Ba2TiFeO6 (Fm-3m)

Ba2TiFeO6 was built from Ba2HfFeO6 (Fm-3m) by replacing Hf by Ti.

We optimised the atoms and lattice with plane-wave r2SCAN in our DFT code, keeping the symmetry. We then ran optB86b-vdW+SOC (VASP) on the result. For comparison we relaxed it with PBEsol (our DFT code).

Computing times, on virtual CPUs of a shared AMD EPYC server
Method | k-points | One run
r2SCAN (our DFT code) | 7×7×7 | 43 s on 1 CPU
r2SCAN (VASP) | 7×7×7 | not given
PBEsol (our DFT code) | 7×7×7 | 28 s on 1 CPU
optB86b-vdW+SOC (VASP) | 7×7×7 | not given
HSE06 (our DFT code) | 7×7×7 | 37 s on 8 CPUs
One run is the wall time to compute the 10-atom cell from scratch, at fixed geometry with those k-points, plus any analysis of its bands, orbitals and charges, which differs between methods.

r2SCAN tends to overstate a metal's moments. The density of states is a broadened average over interpolated bands, and can be 20% or more from the value at the Fermi level itself. Bulk Ba2TiFeO6 was computed with parallel spins. At its relaxed geometry under PBEsol, the lower of two antiparallel starts ends about 70 meV per magnetic atom higher, and no other order was tried. That test may not hold for r2SCAN, which finds much larger moments.

data_Ba2TiFeO6
_symmetry_space_group_name_H-M 'Fm-3m'
_symmetry_Int_Tables_number 225
_cell_length_a 7.941
_cell_length_b 7.941
_cell_length_c 7.941
_cell_angle_alpha 90
_cell_angle_beta 90
_cell_angle_gamma 90
loop_
_atom_site_label
_atom_site_fract_x
_atom_site_fract_y
_atom_site_fract_z
O1 0 0 0.2496
Fe1 0 0 0
Ba1 0.25 0.25 0.25
Ti1 0 0 0.5

Formation energy (eV/atom): r2SCAN gives −2.763
Spin moment per atom (μB): r2SCAN gives 0.40, PBEsol gives 0.20, optB86b-vdW+SOC gives 0.34
Volume per atom (Å³): r2SCAN gives 12.52
Density of states at E_F (states/eV per atom): r2SCAN gives 0.15, PBEsol gives 0.36, optB86b-vdW+SOC gives 0.35

It has no band gap in r2SCAN, and the states at the Fermi level are mainly O p and Fe d. It has none in HSE06 either. PBEsol+DMFT in the program w2dynamics has no result, as its Monte Carlo chains stayed in different states.

At 0 K, r2SCAN finds it unstable, with imaginary vibration at the zone centre (down to 67i cm⁻¹), though r2SCAN in the program VASP finds no imaginary vibration at the zone centre.